Relaxed structures: Pb2TiZrO6

In Pb2TiZrO6, every Ti atom was replaced by Nb or Hf. Each began in the structure of Pb2TiZrO6, and the atoms and the lattice relaxed within its symmetry.

Pb2HfZrO6 (P4/mmm), held on the lattice of Pb2TiZrO6, relaxed in PBE (VASP):
{"group": "P4/mmm", "cell": {"a": 4.101, "c": 8.115}, "sites": [["Hf", "1c", 0.5, 0.5, 0], ["O", "2e", 0, 0.5, 0.5], ["O", "2f", 0, 0.5, 0], ["O", "2h", 0.5, 0.5, 0.2486], ["Pb", "2g", 0, 0, 0.2491], ["Zr", "1d", 0.5, 0.5, 0.5]]}
